Tetragonal Mo2Cu3 from first principles

This crystal was built from Ta2Cu3 (P4/nmm; itself made from Ti2Cu3 by substitution) by replacing Ta by Mo.

How was it computed?
Structure relaxed by PBEsol in the program VASP. Relaxed separately: the machine-learned potential PET-OMat-S and LDA (GPAW).

Computing times, on virtual CPUs of a shared AMD EPYC server
Method | k-points | One run
PBEsol (VASP) | 11×11×2 | not given
LDA (GPAW) | 11×11×2 | 1.7 min on 8 CPUs
SCAN (VASP) | 11×11×2 | not given
MS-PBEl (VASP) | 11×11×2 | not given
HSE06 (VASP) | 16×16×4 | not given
PET-OMat-S | n/a | under 1 s on 1 CPU
One run is the wall time to compute the 10-atom cell from scratch, at fixed geometry with those k-points, plus any analysis of its bands, orbitals and charges, which differs between methods. HSE06 (VASP) takes its exact exchange from every second k-point along each axis.

Optical values are for the mean permittivity over polarisations, from direct transitions, broadened by 0.1 eV or more, and lack excitons, local fields and phonons. They have a k-mesh of their own (16×16×4), which can leave them a few per cent off. Free electrons have Gaussian fillings of 0.2 eV here, and an assumed damping of 0.1 eV. In tests on known metals, the reflectance of orange or red light was typically 5 points off, but up to 30 in coloured ones such as copper and gold. In tests on known crystals, the index and extinction at 193 nm were typically 0.1 off, and at times 0.6.

Where are the atoms?
The crystal is tetragonal (P4/nmm). Its primitive cell in extended XYZ format, in Å:
10
Lattice="2.602 0 0 0 2.602 0 0 0 19.1586" pbc="T T T"
Cu 1.301 0 0.854
Cu 1.301 0 4.773
Cu 1.301 0 12.669
Cu 0 1.301 14.386
Cu 0 1.301 18.304
Cu 0 1.301 6.489
Mo 1.301 0 8.43
Mo 1.301 0 16.345
Mo 0 1.301 10.729
Mo 0 1.301 2.813

What does the calculation predict?
Property | Method and value
Formation energy (eV/atom) | PBEsol gives 0.177, PET-OMat-S gives 0.182, LDA gives 0.166
Volume per atom (Å³) | PBEsol gives 12.97, PET-OMat-S gives 13.44, LDA gives 12.60
Reflectance at 589 nm (%) | PBEsol gives 58.1, LDA gives 56.7
Refractive index at 589 nm | PBEsol gives 3.11, LDA gives 2.93
Extinction coefficient at 193 nm | PBEsol gives 2.35, LDA gives 2.29

It has no band gap in PBEsol, and the states at the Fermi level are mainly Mo d and Cu d. It has none in HSE06 either. With 15×15×3 k-points in place of 11×11×2, PBEsol gives a reflectance at 589 nm of 64.2% and a refractive index at 589 nm of 2.75. The force field EAM has no result, as it relaxes the crystal to another structure.

What is known of its stability?
At 0 K, PET-OMat-S finds no imaginary vibration at the zone centre. In PBEsol it is unstable against its elements.